Crystal record: LaZn2SnAs (P4/nmm)

LaZn2SnAs was derived from LaZn2InAs (P4/nmm; itself made from LaCu2Sn2 by substitution) by replacing In by Sn.

The geometry is from PBE (Quantum ESPRESSO, 60 Ry cutoff) under symmetry constraints. Values from the machine-learned potential PET-OMat-S and PBEsol (VASP) follow a separate relaxation.

Computing times, on virtual CPUs of a shared server
Method | k-points | One run
PBE (Quantum ESPRESSO) | 7×7×4 | 6.9 min on 8 CPUs
PBEsol (VASP) | 7×7×4 | not given
PET-OMat-S | n/a | under 1 s on 1 CPU
One run is the wall time to compute the 10-atom cell from scratch, at fixed geometry with those k-points, plus any analysis of its bands, orbitals and charges, which differs between methods.

A machine-learned potential finds that this structure, once disturbed, distorts and gains at least 19 meV per atom. The density of states is a broadened average over interpolated bands, and can be 20% or more from the value at the Fermi level itself.

The crystal is tetragonal (P4/nmm). Its primitive cell in JSON:
{"lattice_angstrom": [[4.7905, 0.0, 0.0], [0.0, 4.7905, 0.0], [0.0, 0.0, 9.871]], "species": ["Zn", "Zn", "Zn", "Zn", "As", "As", "Sn", "Sn", "La", "La"], "fractional": [[0.0, 0.5, 0.5971], [0.5, 0.0, 0.4029], [0.0, 0.0, 0.0], [0.5, 0.5, 0.0], [0.5, 0.5, 0.5], [0.0, 0.0, 0.5], [0.0, 0.5, 0.8621], [0.5, 0.0, 0.1379], [0.5, 0.0, 0.7352], [0.0, 0.5, 0.2648]]}

At 0 K, PET-OMat-S finds it unstable, with imaginary vibration in a supercell of 40 atoms (down to 76i cm⁻¹).

Property | Method and value
Formation energy (eV/atom) | PBE gives −0.471, PET-OMat-S gives −0.476, PBEsol gives −0.499
Volume per atom (Å³) | PBE gives 22.65, PET-OMat-S gives 22.69, PBEsol gives 21.52
Bulk modulus (GPa) | PET-OMat-S gives 61
Density of states at E_F (states/eV per atom) | PBE gives 0.35, PBEsol gives 0.35

It has no band gap in PBE. r2SCAN in the program GPAW has no result, as it didn't converge within the allowed steps.